Relaxed structures: BaLaPd2P2

In BaLaPd2P2, a fraction x of the La atoms was replaced by Lu. Every composition used one cell of 12 atoms with 2 of these sites, and the atoms and the lattice relaxed.

Ba2LaLuPd4P4 (C2/m), relaxed in PBEsol:
{"group": "C2/m", "cell": {"a": 18.404, "b": 4.151, "c": 7.233, "beta": 113.07}, "sites": [["Ba", "4i", 0.2493, 0, 0.2483], ["La", "2d", 0, 0.5, 0.5], ["Lu", "2a", 0, 0, 0], ["P", "4i", 0.1062, 0.5, 0.9457], ["P", "4i", 0.1133, 0, 0.4431], ["Pd", "4i", 0.1127, 0.5, 0.2768], ["Pd", "4i", 0.1131, 0, 0.7843]]}

Ba2LaLuPd4P4 (C2/m), relaxed in HSE06:
{"group": "C2/m", "cell": {"a": 18.569, "b": 4.192, "c": 7.318, "beta": 113.14}, "sites": [["Ba", "4i", 0.2495, 0, 0.2494], ["La", "2d", 0, 0.5, 0.5], ["Lu", "2a", 0, 0, 0], ["P", "4i", 0.1075, 0.5, 0.9471], ["P", "4i", 0.1133, 0, 0.4429], ["Pd", "4i", 0.112, 0.5, 0.2756], ["Pd", "4i", 0.113, 0, 0.7841]]}

Ba2LaLuPd4P4 (C2/m), relaxed in HISS:
{"group": "C2/m", "cell": {"a": 18.516, "b": 4.189, "c": 7.326, "beta": 113.23}, "sites": [["Ba", "4i", 0.2495, 0, 0.2493], ["La", "2d", 0, 0.5, 0.5], ["Lu", "2a", 0, 0, 0], ["P", "4i", 0.1074, 0.5, 0.9476], ["P", "4i", 0.1134, 0, 0.4427], ["Pd", "4i", 0.1119, 0.5, 0.2753], ["Pd", "4i", 0.1131, 0, 0.7842]]}

BaLuPd2P2 (C2/m), relaxed in r2SCAN:
{"group": "C2/m", "cell": {"a": 7.221, "b": 4.169, "c": 8.365, "beta": 90.03}, "sites": [["Ba", "2a", 0, 0, 0], ["Lu", "2c", 0, 0, 0.5], ["P", "4i", 0.1665, 0.5, 0.7131], ["Pd", "4i", 0.1669, 0.5, 0.2872]]}

BaLuPd2P2 (C2/m), relaxed in PBEsol:
{"group": "C2/m", "cell": {"a": 7.149, "b": 4.132, "c": 8.268, "beta": 90.02}, "sites": [["Ba", "2a", 0, 0, 0], ["Lu", "2c", 0, 0, 0.5], ["P", "4i", 0.1667, 0.5, 0.713], ["Pd", "4i", 0.1669, 0.5, 0.2858]]}

BaLuPd2P2 (C2/m), relaxed in HSE06:
{"group": "C2/m", "cell": {"a": 7.23, "b": 4.171, "c": 8.348, "beta": 90.05}, "sites": [["Ba", "2a", 0, 0, 0], ["Lu", "2c", 0, 0, 0.5], ["P", "4i", 0.1665, 0.5, 0.7148], ["Pd", "4i", 0.1669, 0.5, 0.2862]]}

BaLuPd2P2 (C2/m), relaxed in HISS:
{"group": "C2/m", "cell": {"a": 7.226, "b": 4.17, "c": 8.312, "beta": 90.06}, "sites": [["Ba", "2a", 0, 0, 0], ["Lu", "2c", 0, 0, 0.5], ["P", "4i", 0.1665, 0.5, 0.7145], ["Pd", "4i", 0.1668, 0.5, 0.2865]]}
